Relaxed structures: Pt8Bi2Te

Hydrostatic pressure was applied to Pt8Bi2Te. The atoms and the lattice relaxed at each pressure.

Pt8Bi2Te (P4/mmm), at 1.5 GPa, relaxed in PBEsol (VASP):
{"group": "P4/mmm", "cell": {"a": 3.96, "c": 12.572}, "sites": [["Bi", "2h", 0.5, 0.5, 0.1844], ["Pt", "2f", 0, 0.5, 0], ["Pt", "2g", 0, 0, 0.1576], ["Pt", "4i", 0, 0.5, 0.3506], ["Te", "1b", 0, 0, 0.5]]}

Pt8Bi2Te (P4/mmm), at 3 GPa, relaxed in PBEsol (VASP):
{"group": "P4/mmm", "cell": {"a": 3.953, "c": 12.52}, "sites": [["Bi", "2h", 0.5, 0.5, 0.1842], ["Pt", "2f", 0, 0.5, 0], ["Pt", "2g", 0, 0, 0.1582], ["Pt", "4i", 0, 0.5, 0.3507], ["Te", "1b", 0, 0, 0.5]]}

Pt8Bi2Te (P4/mmm), at 4.5 GPa, relaxed in PBEsol (VASP):
{"group": "P4/mmm", "cell": {"a": 3.945, "c": 12.474}, "sites": [["Bi", "2h", 0.5, 0.5, 0.184], ["Pt", "2f", 0, 0.5, 0], ["Pt", "2g", 0, 0, 0.1587], ["Pt", "4i", 0, 0.5, 0.3507], ["Te", "1b", 0, 0, 0.5]]}
